Crystal record: ZrTaGe2 (P4/mmm)

This crystal was built from ZrTaC2 (P4/mmm; itself made from TaC by substitution) by replacing C by Ge.

How was it computed?
VASP relaxed the cell in r2SCAN, with PBE PAW potentials (Ge_d, Zr_sv, Ta_pv), a 520 eV cutoff, Gaussian smearing of 0.1 eV. That geometry also served for PW91 (Quantum ESPRESSO). A copy was also relaxed with PBEsol (VASP) and the machine-learned potential MACE-MPA-0.

Computing times, on virtual CPUs of a shared server
Method | k-points | One run
r2SCAN (VASP) | 11×11×8 | not given
r2SCAN (GPAW) | 11×11×8 | 2.1 min on 4 CPUs
PBEsol (VASP) | 11×11×8 | not given
PW91 (Quantum ESPRESSO) | 11×11×8 | not given
r2SCAN+rVV10 (VASP) | 11×11×8 | not given
MACE-MPA-0 | n/a | under 1 s on 1 CPU
One run is the wall time to compute the 4-atom cell from scratch, at fixed geometry with those k-points, plus any analysis of its bands, orbitals and charges, which differs between methods.

The density of states is a broadened average over interpolated bands, and can be 20% or more from the value at the Fermi level itself. The Fermi velocity is from interpolated bands, which at times puts it 10 to 20% too low.

Where are the atoms?
{"space_group": "P4/mmm (No. 123)", "abc_angstrom": [3.781, 3.781, 5.322], "angles": [90, 90, 90], "sites": [["Ge", "1b", 0, 0, 0.5], ["Ge", "1c", 0.5, 0.5, 0], ["Zr", "1d", 0.5, 0.5, 0.5], ["Ta", "1a", 0, 0, 0]]}

What is known of its stability?
At 0 K, MACE-MPA-0 finds no imaginary vibration in a supercell of 32 atoms.

What does the calculation predict?
Property | r2SCAN | PBEsol | MACE-MPA-0 | PW91
Formation energy (eV/atom) | −0.378 | −0.366 | −0.367 | n/a
Volume per atom (Å³) | 19.02 | 18.56 | 18.90 | n/a
Bulk modulus (GPa) | n/a | n/a | 134 | n/a
Density of states at E_F (states/eV per atom) | 0.50 | 0.51 | n/a | 0.53
Mean Fermi velocity (10⁵ m/s) | 4.9 | 4.6 | n/a | 4.5

It has no band gap in r2SCAN, and the states at the Fermi level are mainly Ta d and Zr d.